Tetragonal Nb5Mn3 from first principles

This crystal was modelled from Ta5Mn3 (P4/mmm) by replacing Ta by Zr, then replacing Zr by Nb.

How was it computed?
Structure relaxed by PBEsol in the program VASP. Also run on that structure: r2SCAN (VASP). Relaxed separately: the machine-learned potential PET-OMat-S and SCAN+rVV10 (VASP).

Computing times, on virtual CPUs of a shared Intel Xeon server
Method | k-points | One run
PBEsol (VASP) | 12×12×3 | 78 s on 6 CPUs
r2SCAN (VASP) | 12×12×3 | 5 min on 2 CPUs
SCAN+rVV10 (VASP) | 12×12×3 | 4 min on 8 CPUs
PET-OMat-S | n/a | under 1 s on 1 CPU
One run is the wall time to compute the 8-atom cell from scratch, at fixed geometry with those k-points, plus any analysis of its bands, orbitals and charges, which differs between methods.

The properties listed below are for a state with no moment on Mn. The formation energy's elemental references include antiferromagnetic fcc Mn. Optical values are for the mean permittivity over polarisations, from direct transitions, broadened by 0.1 eV or more, and lack excitons, local fields and phonons. They have a k-mesh of their own (18×18×4), which can leave them a few per cent off. Free electrons have Gaussian fillings of 0.2 eV here, and an assumed damping of 0.1 eV. In tests on known metals, the reflectance of orange or red light was typically 5 points off, but up to 30 in coloured ones such as copper and gold. In tests on known crystals, the index and extinction at 193 nm were typically 0.1 off, and at times 0.6. SCAN+rVV10 is the meta-GGA SCAN with nonlocal correlation for dispersion forces. The density of states is a broadened average over interpolated bands, and can be 20% or more from the value at the Fermi level itself.

Where are the atoms?
data_Nb5Mn3
_symmetry_space_group_name_H-M 'P4/mmm'
_symmetry_Int_Tables_number 123
_cell_length_a 3.066
_cell_length_b 3.066
_cell_length_c 12.634
_cell_angle_alpha 90
_cell_angle_beta 90
_cell_angle_gamma 90
loop_
_atom_site_label
_atom_site_fract_x
_atom_site_fract_y
_atom_site_fract_z
Mn1 0 0 0.5
Mn2 0.5 0.5 0.1198
Nb1 0 0 0
Nb2 0 0 0.2375
Nb3 0.5 0.5 0.3814

What is known of its stability?
At 0 K, PET-OMat-S finds no imaginary vibration in a supercell of 32 atoms.

What does the calculation predict?
Property | PBEsol | PET-OMat-S | r2SCAN | SCAN+rVV10
Formation energy (eV/atom) | −0.088 | −0.074 | n/a | −0.005
Volume per atom (Å³) | 14.85 | 15.53 | n/a | 15.09
Reflectance at 589 nm (%) | 67.8 | n/a | 64.6 | 64.0
Refractive index at 589 nm | 4.34 | n/a | 4.49 | 4.51
Extinction coefficient at 193 nm | 3.01 | n/a | 3.06 | 3.00
Bulk modulus (GPa) | n/a | 189 | n/a | n/a
Density of states at E_F (states/eV per atom) | 0.54 | n/a | 0.46 | 0.47

It has no band gap in PBEsol, and the states at the Fermi level are mainly Mn d and Nb d.